Relaxed structures: SrCa2Au3

Films of SrCa2Au3 with (101) faces were cut to different thicknesses. Each has the bulk's composition, and bare surfaces. Indices refer to the conventional cell of the ordered crystal (P4/mmm). On the cubic axes of the simpler crystal in which Ca and Sr aren't told apart, (101) is of the type {310}. The in-plane lattice was held at the bulk's, and all atoms relaxed.

SrCa2Au3 (P4/mmm), relaxed in r2SCAN+SOC (our DFT code):
{"group": "P4/mmm", "cell": {"a": 3.675, "c": 10.886}, "sites": [["Au", "1d", 0.5, 0.5, 0.5], ["Au", "2h", 0.5, 0.5, 0.1871], ["Ca", "2g", 0, 0, 0.34], ["Sr", "1a", 0, 0, 0]]}

SrCa2Au3 (P4/mmm), relaxed in WC (SIESTA):
{"group": "P4/mmm", "cell": {"a": 3.631, "c": 10.887}, "sites": [["Au", "1d", 0.5, 0.5, 0.5], ["Au", "2h", 0.5, 0.5, 0.1864], ["Ca", "2g", 0, 0, 0.3397], ["Sr", "1a", 0, 0, 0]]}

The (101) surface of SrCa2Au3 (P4/mmm), 3.4 Å film, relaxed in r2SCAN (our DFT code):
6
Lattice="11.5821 0 0 0 3.6726 0 0 0 15.3387" pbc="T T F"
Ca 6.402 0 6.238
Au 1.38 1.836 7.389
Sr 10.42 0 7.669
Au 4.629 1.836 7.669
Au 7.877 1.836 7.95
Ca 2.855 0 9.1

The (101) surface of SrCa2Au3 (P4/mmm), 3.4 Å film, relaxed in PBEsol (our DFT code):
6
Lattice="11.4593 0 0 0 3.6303 0 0 0 15.3387" pbc="T T F"
Ca 6.3 0 6.19
Au 1.42 1.815 7.439
Sr 10.309 0 7.669
Au 4.579 1.815 7.669
Au 7.739 1.815 7.9
Ca 2.859 0 9.149

The (101) surface of SrCa2Au3 (P4/mmm), 3.4 Å film, relaxed in r2SCAN+SOC (our DFT code):
6
Lattice="11.49 0 0 0 3.6747 0 0 0 15.3387" pbc="T T F"
Ca 6.306 0 6.187
Au 1.421 1.837 7.445
Sr 10.337 0 7.669
Au 4.592 1.837 7.669
Au 7.762 1.837 7.894
Ca 2.877 0 9.152

The (101) surface of SrCa2Au3 (P4/mmm), 3.4 Å film, relaxed in WC (SIESTA):
6
Lattice="11.4762 0 0 0 3.6312 0 0 0 15.3387" pbc="T T F"
Ca 6.233 0 6.139
Au 1.457 1.816 7.505
Sr 10.324 0 7.669
Au 4.586 1.816 7.669
Au 7.716 1.816 7.833
Ca 2.939 0 9.2

The (101) surface of SrCa2Au3 (P4/mmm), 6.9 Å film, relaxed in r2SCAN (our DFT code):
12
Lattice="11.5821 0 0 0 3.6726 0 0 0 18.7821" pbc="T T F"
Au 0.937 1.836 6.361
Ca 6.571 0 6.786
Sr 10.331 0 7.636
Ca 2.408 0 8.214
Au 4.895 1.836 8.279
Au 7.856 1.836 8.801
Au 0.238 1.836 9.981
Au 3.199 1.836 10.503
Ca 5.687 0 10.568
Sr 9.346 0 11.146
Ca 1.523 0 11.996
Au 7.158 1.836 12.421

The (101) surface of SrCa2Au3 (P4/mmm), 6.9 Å film, relaxed in PBEsol (our DFT code):
12
Lattice="11.4593 0 0 0 3.6303 0 0 0 18.7821" pbc="T T F"
Au 0.902 1.815 6.404
Ca 6.513 0 6.811
Sr 10.207 0 7.656
Ca 2.379 0 8.214
Au 4.855 1.815 8.295
Au 7.761 1.815 8.846
Au 0.248 1.815 9.936
Au 3.154 1.815 10.488
Ca 5.63 0 10.568
Sr 9.261 0 11.126
Ca 1.496 0 11.971
Au 7.107 1.815 12.378

The (101) surface of SrCa2Au3 (P4/mmm), 6.9 Å film, relaxed in r2SCAN+SOC (our DFT code):
12
Lattice="11.49 0 0 0 3.6747 0 0 0 18.7821" pbc="T T F"
Au 0.932 1.837 6.344
Ca 6.517 0 6.799
Sr 10.26 0 7.65
Ca 2.399 0 8.2
Au 4.868 1.837 8.293
Au 7.79 1.837 8.794
Au 0.24 1.837 9.989
Au 3.163 1.837 10.489
Ca 5.632 0 10.582
Sr 9.26 0 11.132
Ca 1.513 0 11.983
Au 7.098 1.837 12.438

The (101) surface of SrCa2Au3 (P4/mmm), 6.9 Å film, relaxed in WC (SIESTA):
12
Lattice="11.4762 0 0 0 3.6312 0 0 0 18.7821" pbc="T T F"
Au 0.918 1.816 6.425
Ca 6.559 0 6.817
Sr 10.215 0 7.657
Ca 2.389 0 8.248
Au 4.853 1.816 8.249
Au 7.778 1.816 8.895
Au 0.243 1.816 9.887
Ca 5.631 0 10.534
Au 3.168 1.816 10.533
Sr 9.281 0 11.125
Ca 1.462 0 11.965
Au 7.103 1.816 12.357

The (101) surface of SrCa2Au3 (P4/mmm), 10.3 Å film, relaxed in r2SCAN (our DFT code):
18
Lattice="11.5821 0 0 0 3.6726 0 0 0 22.2254" pbc="T T F"
Ca 6.331 0 6.707
Au 1.014 1.836 6.688
Sr 10.169 0 7.426
Au 4.667 1.836 8.283
Ca 2.321 0 8.644
Au 7.776 1.836 8.615
Au 11.578 1.836 9.702
Ca 5.809 0 10.31
Sr 9.257 0 11.113
Au 3.466 1.836 11.113
Ca 1.123 0 11.916
Au 6.937 1.836 12.523
Ca 4.611 0 13.581
Au 10.738 1.836 13.61
Au 2.265 1.836 13.943
Sr 8.345 0 14.799
Ca 0.601 0 15.519
Au 5.918 1.836 15.538

The (101) surface of SrCa2Au3 (P4/mmm), 10.3 Å film, relaxed in PBEsol (our DFT code):
18
Lattice="11.4593 0 0 0 3.6303 0 0 0 22.2254" pbc="T T F"
Ca 6.243 0 6.746
Au 0.981 1.815 6.768
Sr 10.033 0 7.447
Au 4.631 1.815 8.34
Ca 2.302 0 8.676
Au 7.681 1.815 8.655
Au 11.437 1.815 9.673
Ca 5.767 0 10.342
Sr 9.159 0 11.113
Au 3.429 1.815 11.113
Ca 1.091 0 11.884
Au 6.881 1.815 12.552
Ca 4.556 0 13.55
Au 10.637 1.815 13.571
Au 2.228 1.815 13.886
Sr 8.285 0 14.779
Ca 0.616 0 15.479
Au 5.878 1.815 15.458

The (101) surface of SrCa2Au3 (P4/mmm), 10.3 Å film, relaxed in r2SCAN+SOC (our DFT code):
18
Lattice="11.49 0 0 0 3.6747 0 0 0 22.2254" pbc="T T F"
Ca 6.271 0 6.731
Au 1.012 1.837 6.698
Sr 10.087 0 7.425
Au 4.648 1.837 8.314
Ca 2.324 0 8.641
Au 7.717 1.837 8.619
Au 0.004 1.837 9.682
Ca 5.769 0 10.329
Sr 9.183 0 11.113
Au 3.438 1.837 11.113
Ca 1.108 0 11.897
Au 6.873 1.837 12.543
Ca 4.553 0 13.584
Au 10.65 1.837 13.606
Au 2.229 1.837 13.911
Sr 8.28 0 14.801
Ca 0.606 0 15.494
Au 5.865 1.837 15.527

The (101) surface of SrCa2Au3 (P4/mmm), 10.3 Å film, relaxed in WC (SIESTA):
18
Lattice="11.4762 0 0 0 3.6312 0 0 0 22.2254" pbc="T T F"
Ca 6.408 0 6.715
Au 1.138 1.816 6.783
Sr 10.181 0 7.49
Au 4.665 1.816 8.2
Ca 2.364 0 8.741
Au 7.787 1.816 8.663
Au 0.052 1.816 9.753
Ca 5.761 0 10.237
Sr 9.172 0 11.113
Au 3.434 1.816 11.113
Ca 1.107 0 11.988
Au 6.817 1.816 12.472
Ca 4.505 0 13.484
Au 10.557 1.816 13.563
Au 2.203 1.816 14.026
Sr 8.164 0 14.736
Au 5.731 1.816 15.442
Ca 0.461 0 15.51

The (101) surface of SrCa2Au3 (P4/mmm), 13.8 Å film, relaxed in r2SCAN (our DFT code):
24
Lattice="11.5821 0 0 0 3.6726 0 0 0 25.6688" pbc="T T F"
Ca 6.484 0 6.577
Au 1.233 1.836 6.644
Sr 10.38 0 7.423
Au 4.669 1.836 8.068
Au 7.883 1.836 8.496
Ca 2.325 0 8.721
Au 0.123 1.836 9.928
Ca 5.781 0 10.13
Sr 9.244 0 10.992
Au 3.428 1.836 11.01
Ca 1.232 0 12.21
Au 6.833 1.836 12.345
Au 10.519 1.836 13.324
Ca 4.537 0 13.459
Sr 8.108 0 14.676
Au 2.341 1.836 14.659
Ca 11.571 0 15.539
Au 5.647 1.836 15.741
Ca 3.444 0 16.948
Au 9.469 1.836 17.173
Au 1.101 1.836 17.6
Sr 6.972 0 18.246
Au 4.536 1.836 19.024
Ca 10.868 0 19.092

The (101) surface of SrCa2Au3 (P4/mmm), 13.8 Å film, relaxed in PBEsol (our DFT code):
24
Lattice="11.4593 0 0 0 3.6303 0 0 0 25.6688" pbc="T T F"
Ca 6.483 0 6.63
Au 1.534 1.815 6.855
Sr 10.435 0 7.453
Au 4.494 1.815 7.914
Au 7.912 1.815 8.516
Ca 2.323 0 8.964
Ca 5.721 0 10.019
Au 0.077 1.815 9.973
Sr 9.132 0 11.014
Au 3.458 1.815 11.159
Ca 1.171 0 12.258
Au 6.74 1.815 12.281
Ca 4.537 0 13.41
Au 10.428 1.815 13.388
Au 2.25 1.815 14.51
Sr 8.035 0 14.654
Ca 11.447 0 15.65
Au 5.632 1.815 15.696
Ca 3.385 0 16.704
Au 9.256 1.815 17.153
Au 1.215 1.815 17.755
Sr 6.733 0 18.216
Au 4.174 1.815 18.814
Ca 10.685 0 19.039

The (101) surface of SrCa2Au3 (P4/mmm), 13.8 Å film, relaxed in r2SCAN+SOC (our DFT code):
24
Lattice="11.49 0 0 0 3.6747 0 0 0 25.6688" pbc="T T F"
Ca 6.416 0 6.6
Au 1.242 1.837 6.67
Sr 10.307 0 7.454
Au 4.624 1.837 8.067
Au 7.818 1.837 8.495
Ca 2.317 0 8.746
Au 0.129 1.837 9.95
Ca 5.729 0 10.121
Sr 9.167 0 11.002
Au 3.405 1.837 11.018
Ca 1.228 0 12.223
Au 6.763 1.837 12.339
Au 10.451 1.837 13.33
Ca 4.496 0 13.446
Sr 8.047 0 14.667
Au 2.318 1.837 14.651
Ca 11.485 0 15.548
Au 5.594 1.837 15.719
Ca 3.407 0 16.923
Au 9.395 1.837 17.174
Au 1.1 1.837 17.602
Sr 6.907 0 18.215
Au 4.482 1.837 18.998
Ca 10.798 0 19.069

The (101) surface of SrCa2Au3 (P4/mmm), 13.8 Å film, relaxed in WC (SIESTA):
24
Lattice="11.4762 0 0 0 3.6312 0 0 0 25.6688" pbc="T T F"
Ca 6.463 0 6.624
Au 1.403 1.816 6.832
Sr 10.37 0 7.508
Au 4.567 1.816 8.007
Au 7.847 1.816 8.542
Ca 2.339 0 8.895
Au 0.111 1.816 9.976
Ca 5.731 0 10.073
Sr 9.143 0 11.01
Au 3.438 1.816 11.132
Ca 1.194 0 12.244
Au 6.75 1.816 12.333
Au 10.443 1.816 13.336
Ca 4.522 0 13.425
Au 2.278 1.816 14.537
Sr 8.05 0 14.658
Ca 11.462 0 15.596
Au 5.605 1.816 15.693
Ca 3.378 0 16.774
Au 9.346 1.816 17.126
Au 1.149 1.816 17.662
Sr 6.823 0 18.161
Au 4.314 1.816 18.836
Ca 10.73 0 19.045
